Relaxed structures: Al4Hf3C6

In Al4Hf3C6, every Hf atom was replaced by Zr or Ta. Each began in the structure of Al4Hf3C6, and the atoms and the lattice relaxed within its symmetry.

Al4Zr3C6 (R-3m), relaxed in PBEsol:
{"group": "R-3m", "cell": {"a": 3.326, "c": 48.917}, "sites": [["Al", "6c", 0, 0, 0.1477], ["Al", "6c", 0, 0, 0.2319], ["C", "6c", 0, 0, 0.0832], ["C", "6c", 0, 0, 0.1922], ["C", "6c", 0, 0, 0.3057], ["Zr", "3a", 0, 0, 0], ["Zr", "6c", 0, 0, 0.3882]]}

Al4Ta3C6 (R-3m), held on the lattice of Al4Hf3C6, relaxed in PBEsol:
{"group": "R-3m", "cell": {"a": 3.301, "c": 48.653}, "sites": [["Al", "6c", 0, 0, 0.1467], ["Al", "6c", 0, 0, 0.2344], ["C", "6c", 0, 0, 0.0791], ["C", "6c", 0, 0, 0.1939], ["C", "6c", 0, 0, 0.307], ["Ta", "3a", 0, 0, 0], ["Ta", "6c", 0, 0, 0.3839]]}
